Relaxed structures: GaAlSb2

A uniaxial stress strained GaAlSb2 along [110]. Positive strain is tensile. Indices refer to the conventional cell of the ordered crystal (P-4m2). On the cubic axes of the simpler crystal in which Al and Ga aren't told apart, [110] is of the type <100>. The atoms and the rest of the lattice relaxed, so that the only stress is the imposed one.

GaAlSb2 (P-4m2), +1% uniaxial strain along [110], relaxed in PBE:
{"group": "C222", "cell": {"a": 6.206, "b": 6.287, "c": 6.191}, "sites": [["Al", "2c", 0, 0.5, 0.5], ["Ga", "2a", 0, 0, 0], ["Sb", "4k", 0.25, 0.25, 0.7499]]}

GaAlSb2 (P-4m2), +2% uniaxial strain along [110], relaxed in PBE:
{"group": "C222", "cell": {"a": 6.188, "b": 6.349, "c": 6.172}, "sites": [["Al", "2c", 0, 0.5, 0.5], ["Ga", "2a", 0, 0, 0], ["Sb", "4k", 0.25, 0.25, 0.7498]]}

GaAlSb2 (P-4m2), +3% uniaxial strain along [110], relaxed in PBE:
{"group": "C222", "cell": {"a": 6.17, "b": 6.411, "c": 6.155}, "sites": [["Al", "2c", 0, 0.5, 0.5], ["Ga", "2a", 0, 0, 0], ["Sb", "4k", 0.25, 0.25, 0.7497]]}

GaAlSb2 (P-4m2), +3% uniaxial strain along [110], other dimensions held, relaxed in PBE:
{"group": "C222", "cell": {"a": 6.224, "b": 6.411, "c": 6.209}, "sites": [["Al", "2c", 0, 0.5, 0.5], ["Ga", "2a", 0, 0, 0], ["Sb", "4k", 0.25, 0.25, 0.7497]]}
